Crystal record: GaNbSe4 (P2/m)

GaNbSe4 was built from AlNbS4 (P2/m; itself made from PtSe2 by substitution) by replacing Al by Ga, then replacing S by Se.

Structure relaxed by PBE+D3(BJ) in the program VASP.

Computing times, on virtual CPUs of a shared server
Method | k-points | One run
PBE+D3(BJ) (VASP) | 6×10×6 | 4.1 min on 1 CPU
One run is the wall time to compute the 6-atom cell from scratch, at fixed geometry with those k-points, plus any analysis of its bands, orbitals and charges, which differs between methods.

A machine-learned potential finds that this structure, once disturbed, distorts and gains at least 12 meV per atom. The density of states is a broadened average over interpolated bands, and can be 20% or more from the value at the Fermi level itself.

data_GaNbSe4
_symmetry_space_group_name_H-M 'P2/m'
_symmetry_Int_Tables_number 10
_cell_length_a 5.814
_cell_length_b 3.501
_cell_length_c 6.52
_cell_angle_alpha 90
_cell_angle_beta 91.18
_cell_angle_gamma 90
loop_
_atom_site_label
_atom_site_fract_x
_atom_site_fract_y
_atom_site_fract_z
Ga1 0 0.5 0
Se1 0.2754 0.5 0.6617
Se2 0.2514 0 0.1739
Nb1 0 0 0.5

Property | PBE+D3(BJ)
Formation energy (eV/atom) | −0.521
Volume per atom (Å³) | 22.11
Density of states at E_F (states/eV per atom) | 0.34

It has no band gap in PBE+D3(BJ), and the states at the Fermi level are mainly Se p and Nb d.